Computed properties of PdPt2AsTe (P21/m)

This crystal was built from PdNi2AsTe (P21/m) by replacing Ni by Pt.

The geometry is from r2SCAN (VASP, 500 eV cutoff) under symmetry constraints. Single-point runs followed with the hybrid HSE06 (VASP). Values from PBEsol (VASP) and SG4 (VASP) follow a separate relaxation.

Computing times, on virtual CPUs of a shared Intel Xeon server
Method | k-points | One run
r2SCAN (VASP) | 5×8×4 | not given
r2SCAN (GPAW) | 5×8×4 | 6.6 min on 8 CPUs
PBEsol (VASP) | 5×8×4 | not given
SG4 (VASP) | 5×8×4 | not given
LAK (VASP) | 5×8×4 | not given
HSE06 (VASP) | 6×8×4 | not given
PBEsol+DMFT (w2dynamics) | 10×6×4 | not given
One run is the wall time to compute the 10-atom cell from scratch, at fixed geometry with those k-points, plus any analysis of its bands, orbitals and charges, which differs between methods. HSE06 (VASP) takes its exact exchange from every second k-point along each axis. DMFT's k-points and times are for primitive cells, which can have fewer atoms, and one run covers its bands and all the iterations of its loop.

HSE06 tends to make a metal's bands too wide and its moments too large, so a GGA is often nearer to measurement. SG4 is a GGA for solids, built on the semiclassical atom's expansion to fourth order. The density of states is a broadened average over interpolated bands, and can be 20% or more from the value at the Fermi level itself.

data_PdPt2AsTe
_symmetry_space_group_name_H-M 'P21/m'
_symmetry_Int_Tables_number 11
_cell_length_a 6.441
_cell_length_b 3.814
_cell_length_c 7.873
_cell_angle_alpha 90
_cell_angle_beta 90.66
_cell_angle_gamma 90
loop_
_atom_site_label
_atom_site_fract_x
_atom_site_fract_y
_atom_site_fract_z
Pt1 0.053 0.25 0.8881
Pt2 0.0348 0.25 0.3658
As1 0.2446 0.25 0.6306
Pd1 0.6189 0.25 0.6061
Te1 0.3305 0.25 0.1329

Property | Method and value
Formation energy (eV/atom) | r2SCAN gives −0.244, PBEsol gives −0.230
Volume per atom (Å³) | r2SCAN gives 19.34, PBEsol gives 18.79, SG4 gives 18.62
Density of states at E_F (states/eV per atom) | r2SCAN gives 0.45, HSE06 gives 0.32, PBEsol gives 0.49, SG4 gives 0.49

It has no band gap in r2SCAN. It has none in HSE06 either. The machine-learned potential SevenNet-0 has no result, as it relaxes the crystal to another structure. Dynamical mean-field theory (PBEsol+DMFT in w2dynamics; U = 5.1 eV and J = 0.7 eV on Pd d; a static U of 2 eV on As p and 2 eV on Te p) describes the paramagnet at 600 K. Such results depend on U and J, and some true Mott insulators stay metals. The paramagnet is a Fermi liquid. It has a mass enhancement of 1.0 and no large unscreened d moment.